Relaxed structures: Ni2GeSi

Superlattices of Ni2GeSi and Ni2PtSi were built with (100) interfaces. Each has n planes of Ge and then n of Pt, and n was varied. Indices refer to the conventional cell of the ordered crystal (Pmm2). On the tetragonal axes of the simpler crystal in which Si and Ge aren't told apart, (100) is of the type {100}. Each stands free: its atoms and lattice relaxed, so the two kinds of layer share one in-plane lattice. The two pure crystals are given unstrained, in the same structure.

Ni4PtGeSi2 (Pmm2), 2 + 2 superlattice, relaxed in PBE (VASP):
{"group": "Pmm2", "cell": {"a": 2.883, "b": 13.616, "c": 5.092}, "sites": [["Ge", "2g", 0, 0.3765, 0.1662], ["Ni", "1c", 0.5, 0, 0.4278], ["Ni", "1d", 0.5, 0.5, 0.3609], ["Ni", "2g", 0, 0.1371, 0.6109], ["Ni", "2g", 0, 0.3713, 0.6795], ["Ni", "2h", 0.5, 0.2566, 0.3502], ["Pt", "2g", 0, 0.1137, 0.1135], ["Si", "1c", 0.5, 0, 0.8536], ["Si", "1d", 0.5, 0.5, 0.8266], ["Si", "2h", 0.5, 0.2401, 0.8453]]}
